Relaxed structures: HfSnO4

Films of HfSnO4 were cut with (010) or (100) faces. Each has the bulk's composition, and bare surfaces. Indices refer to the conventional cell of the ordered crystal (Cmmm). On the tetragonal axes of the simpler crystal in which Sn and Hf aren't told apart, (010) is of the type {110} and (100) is of the type {110}. The in-plane lattice was held at the bulk's, and all atoms relaxed.

The (010) surface of HfSnO4 (Cmmm), 10.4 Å film, relaxed in PBE (VASP):
18
Lattice="6.8469 0 0 0 3.2226 0 0 0 22.579" pbc="T T F"
O 0 0 6.485
Sn 0 1.611 7.682
O 2.164 1.611 7.728
O 4.683 1.611 7.728
Hf 3.423 0 7.964
O 0 0 9.204
O 3.423 0 9.948
Hf 0 0 11.289
O 1.365 1.611 11.289
Sn 3.423 1.611 11.289
O 5.482 1.611 11.289
O 3.423 0 12.631
O 0 0 13.375
Hf 3.423 0 14.615
Sn 0 1.611 14.897
O 2.164 1.611 14.851
O 4.683 1.611 14.851
O 0 0 16.094
